Relaxed structures: Sc2OSSe

The amount of Ca in Sc2OSSe was varied, by putting it in place of one Sc atom (3-fold site) in cells of 30 and 10 atoms. In each cell the atoms and the lattice relaxed.

Ca substituting for Sc (3-fold site) in Sc2OSSe (P63mc), 8.33% Ca, relaxed in PBEsol (Quantum ESPRESSO):
{"group": "P31m", "cell": {"a": 6.146, "c": 16.438}, "sites": [["Ca", "1a", 0, 0, 0.3862], ["O", "1a", 0, 0, 0.8984], ["O", "2b", "1/3", "2/3", 0.8983], ["O", "3c", 0, 0.6299, 0.3959], ["S", "3c", 0, 0.3327, 0.7602], ["S", "3c", 0, 0.3342, 0.2454], ["Sc", "1a", 0, 0, 0.155], ["Sc", "2b", "1/3", "2/3", 0.1541], ["Sc", "2b", "1/3", "2/3", 0.3726], ["Sc", "3c", 0, 0.6647, 0.6649], ["Sc", "3c", 0, 0.6667, 0.8817], ["Se", "1a", 0, 0, 0.5687], ["Se", "2b", "1/3", "2/3", 0.5671], ["Se", "3c", 0, 0.6674, 0.0544]]}
